Crystal record: Y2MgB6 (R-3m)

Y2MgB6 was modelled from YB2 (P6/mmm) by replacing 33.3% of the Y by Mg in an ordered pattern.

The geometry is from PBEsol (VASP, 520 eV cutoff) under symmetry constraints. Values from the machine-learned potential PET-OMAD-S follow a separate relaxation.

Computing times, on virtual CPUs of a shared server
Method | k-points | One run
PBEsol (VASP) | 7×7×7 | not given
MS2 (GPAW) | 7×7×7 | 6.1 min on 2 CPUs
PET-OMAD-S | n/a | under 1 s on 1 CPU
One run is the wall time to compute the 9-atom cell from scratch, at fixed geometry with those k-points, plus any analysis of its bands, orbitals and charges, which differs between methods.

The thermal expansion is from quasi-harmonic theory to first order, for the perfect crystal. Against 85 measured crystals, PBEsol's mean coefficient was typically 8% off in insulators and 12% in metals, mostly too low, and one time in ten a quarter off or more. The phonons were computed in supercells, with k-meshes of their own and a smearing of 0.3 eV. The learned potential's expansion is only a rough guide: typically 10% off PBEsol's, and at times a third or more. A metal's electrons add a small part, which the learned potential leaves out. The heat capacity is that of harmonic phonons and any free electrons at the static lattice, with the work of expansion. Against 97 measured crystals, PBEsol's heat capacity was typically 1.5% off, and one time in ten 5% or more.

The crystal is trigonal (R-3m). Its primitive cell in JSON:
{"lattice_angstrom": [[3.1941, 0.0, 3.782], [-1.597, 2.7662, 3.782], [-1.597, -2.7662, 3.782]], "species": ["B", "B", "B", "B", "B", "B", "Mg", "Y", "Y"], "fractional": [[0.1625, 0.5, 0.8375], [0.5, 0.8375, 0.1625], [0.8375, 0.1625, 0.5], [0.5, 0.1625, 0.8375], [0.8375, 0.5, 0.1625], [0.1625, 0.8375, 0.5], [0.0, 0.0, 0.0], [0.3373, 0.3373, 0.3373], [0.6627, 0.6627, 0.6627]]}

At 0 K, PBEsol finds no imaginary vibration at the zone centre. Its PBEsol energy of mixing from YB2 and MgB2 in the P6/mmm structure is +32 meV/atom.

Property | PBEsol | PET-OMAD-S
Formation energy (eV/atom) | −0.434 | −0.437
Volume per atom (Å³) | 11.14 | 11.16
Mean linear thermal expansion coefficient at 300 K (10⁻⁶/K) | 7.01 | 7.51
Heat capacity at constant pressure at 300 K (J/(K·mol of atoms)) | 17.8 | 17.7

It has no band gap in PBEsol, and the states at the Fermi level are mainly Y d and B p.